Relaxed structures: Pt3NiAl4

One point defect at a time was put into Pt3NiAl4: Ni vacancy; H interstitial. The perfect cell has 32 atoms. Its lattice was held, and the atoms relaxed.

A neutral Ni vacancy in Pt3NiAl4 (R3), 32-atom cell, relaxed in PBEsol:
{"group": "R3", "cell": {"a": 13.614, "c": 8.312}, "sites": [["Al", "3a", 0, 0, 0.6435], ["Al", "9b", 0.05, 0.8573, 0.4513], ["Al", "9b", 0.0513, 0.3545, 0.4503], ["Al", "9b", 0.1397, 0.1166, 0.1139], ["Al", "9b", 0.1449, 0.6969, 0.4509], ["Al", "9b", 0.1669, 0.335, 0.9844], ["Ni", "9b", 0.0011, 0.5003, 0.3504], ["Pt", "9b", 0.0161, 0.6351, 0.8849], ["Pt", "9b", 0.0167, 0.1357, 0.8828], ["Pt", "9b", 0.0328, 0.2131, 0.2166], ["Pt", "9b", 0.1829, 0.4685, 0.2169]]}

A neutral H interstitial in Pt3NiAl4 (R3), 32-atom cell, relaxed in PBEsol:
33
Lattice="0 0 -8.3119 6.8068 3.9299 -2.7706 6.8068 -3.9299 2.7706" pbc="T T T"
Al 5.701 2.545 -10.083
Pt 7.815 1.378 -9.252
Al 3.413 1.945 -8.433
Al 10.169 1.941 -8.416
Ni 6.705 3.803 -8.054
Al 1.777 -0.331 -7.377
Al 5.716 -1.375 -7.32
Al 8.511 -0.28 -7.307
Al 6.151 1.532 -7.288
Pt 7.842 -2.556 -6.48
Pt 4.06 0.338 -6.473
Pt 10.896 0.353 -6.483
Pt 8.455 2.145 -6.487
Al 6.788 3.913 -5.619
Ni 6.798 -0.011 -5.381
Al 6.082 -2.261 -4.636
Al 2.315 0.594 -4.513
Al 9.134 0.619 -4.544
Al 5.091 1.687 -4.533
Pt 8.488 -1.739 -3.75
Pt 4.424 -0.583 -3.703
Pt 11.23 -0.6 -3.709
Pt 7.476 2.311 -3.714
H 7.376 -3.15 -3.551
Al 6.789 -0.011 -2.873
Ni 3.384 1.94 -2.611
Ni 10.219 1.917 -2.618
Al 5.093 -2.25 -1.76
Al 2.757 -0.382 -1.774
Al 9.559 -0.374 -1.763
Pt 7.487 -1.616 -0.945
Pt 5.063 0.166 -0.941
Pt 11.861 0.18 -0.94
